Relaxed structures: Fe3Co2Mn

Biaxial strain was applied to Fe3Co2Mn in the (10-10) plane. Positive strain is tensile. Indices refer to the conventional cell of the ordered crystal (P-3m1). On the cubic axes of the simpler crystal in which Co and Mn aren't told apart, (10-10) is of the type {211}. The atoms and the rest of the lattice relaxed, so that the only stress is the imposed one.

Fe3Co2Mn (P-3m1), -1% biaxial strain in the (10-10) plane, spin-polarized, relaxed in PBEsol (Quantum ESPRESSO):
{"group": "C2/m", "cell": {"a": 6.914, "b": 3.921, "c": 4.798, "beta": 90.34}, "sites": [["Co", "4i", 0.1668, 0.5, 0.8333], ["Fe", "2a", 0, 0, 0], ["Fe", "4i", 0.1668, 0.5, 0.3343], ["Mn", "2c", 0, 0, 0.5]]}

Fe3Co2Mn (P-3m1), +1% biaxial strain in the (10-10) plane, spin-polarized, relaxed in PBEsol (Quantum ESPRESSO):
{"group": "C2/m", "cell": {"a": 6.807, "b": 4.0, "c": 4.895, "beta": 90.35}, "sites": [["Co", "4i", 0.1666, 0.5, 0.1668], ["Fe", "2a", 0, 0, 0], ["Fe", "4i", 0.1666, 0.5, 0.6656], ["Mn", "2c", 0, 0, 0.5]]}

Fe3Co2Mn (P-3m1), +2% biaxial strain in the (10-10) plane, spin-polarized, relaxed in PBEsol (Quantum ESPRESSO) (doubtful):
{"group": "C2/m", "cell": {"a": 6.762, "b": 4.039, "c": 4.943, "beta": 90.69}, "sites": [["Co", "4i", 0.1666, 0.5, 0.1672], ["Fe", "2a", 0, 0, 0], ["Fe", "4i", 0.1664, 0.5, 0.6657], ["Mn", "2c", 0, 0, 0.5]]}

Fe3Co2Mn (P-3m1), +2% biaxial strain in the (10-10) plane, other dimensions held, spin-polarized, relaxed in PBEsol (Quantum ESPRESSO):
{"group": "C2/m", "cell": {"a": 6.859, "b": 4.039, "c": 4.943, "beta": 90.0}, "sites": [["Co", "4i", 0.1667, 0.5, 0.1679], ["Fe", "2a", 0, 0, 0], ["Fe", "4i", 0.1666, 0.5, 0.6661], ["Mn", "2c", 0, 0, 0.5]]}
